Relaxed structures: Sn3SiGe4

A uniaxial stress strained Sn3SiGe4 along [0001]. Positive strain is tensile. Indices refer to the conventional cell of the ordered crystal (P3m1). The atoms and the rest of the lattice relaxed, so that the only stress is the imposed one.

Sn3SiGe4 (P3m1), relaxed in PBE (VASP):
{"group": "P3m1", "cell": {"a": 4.255, "c": 14.2}, "sites": [["Ge", "1a", 0, 0, 0.8325], ["Ge", "1b", "1/3", "2/3", 0.6102], ["Ge", "1b", "1/3", "2/3", 0.886], ["Ge", "1c", "2/3", "1/3", 0.3525], ["Si", "1a", 0, 0, 0.6592], ["Sn", "1b", "1/3", "2/3", 0.0743], ["Sn", "1b", "1/3", "2/3", 0.4206], ["Sn", "1c", "2/3", "1/3", 0.1647]]}

Sn3SiGe4 (P3m1), +1% uniaxial strain along [0001], relaxed in PBE (VASP):
{"group": "P3m1", "cell": {"a": 4.246, "c": 14.343}, "sites": [["Ge", "1a", 0, 0, 0.8321], ["Ge", "1b", "1/3", "2/3", 0.6096], ["Ge", "1b", "1/3", "2/3", 0.8866], ["Ge", "1c", "2/3", "1/3", 0.3522], ["Si", "1a", 0, 0, 0.6596], ["Sn", "1b", "1/3", "2/3", 0.074], ["Sn", "1b", "1/3", "2/3", 0.4209], ["Sn", "1c", "2/3", "1/3", 0.1651]]}

Sn3SiGe4 (P3m1), +2% uniaxial strain along [0001], relaxed in PBE (VASP):
{"group": "P3m1", "cell": {"a": 4.238, "c": 14.485}, "sites": [["Ge", "1a", 0, 0, 0.8317], ["Ge", "1b", "1/3", "2/3", 0.6092], ["Ge", "1b", "1/3", "2/3", 0.887], ["Ge", "1c", "2/3", "1/3", 0.3519], ["Si", "1a", 0, 0, 0.66], ["Sn", "1b", "1/3", "2/3", 0.0736], ["Sn", "1b", "1/3", "2/3", 0.4212], ["Sn", "1c", "2/3", "1/3", 0.1654]]}

Sn3SiGe4 (P3m1), +3% uniaxial strain along [0001], relaxed in PBE (VASP):
{"group": "P3m1", "cell": {"a": 4.231, "c": 14.627}, "sites": [["Ge", "1a", 0, 0, 0.8313], ["Ge", "1b", "1/3", "2/3", 0.6089], ["Ge", "1b", "1/3", "2/3", 0.8872], ["Ge", "1c", "2/3", "1/3", 0.3518], ["Si", "1a", 0, 0, 0.6603], ["Sn", "1b", "1/3", "2/3", 0.0732], ["Sn", "1b", "1/3", "2/3", 0.4216], ["Sn", "1c", "2/3", "1/3", 0.1658]]}

Sn3SiGe4 (P3m1), +3% uniaxial strain along [0001], other dimensions held, relaxed in PBE (VASP):
{"group": "P3m1", "cell": {"a": 4.255, "c": 14.627}, "sites": [["Ge", "1a", 0, 0, 0.8315], ["Ge", "1b", "1/3", "2/3", 0.6089], ["Ge", "1b", "1/3", "2/3", 0.8873], ["Ge", "1c", "2/3", "1/3", 0.3519], ["Si", "1a", 0, 0, 0.6602], ["Sn", "1b", "1/3", "2/3", 0.0736], ["Sn", "1b", "1/3", "2/3", 0.4212], ["Sn", "1c", "2/3", "1/3", 0.1654]]}
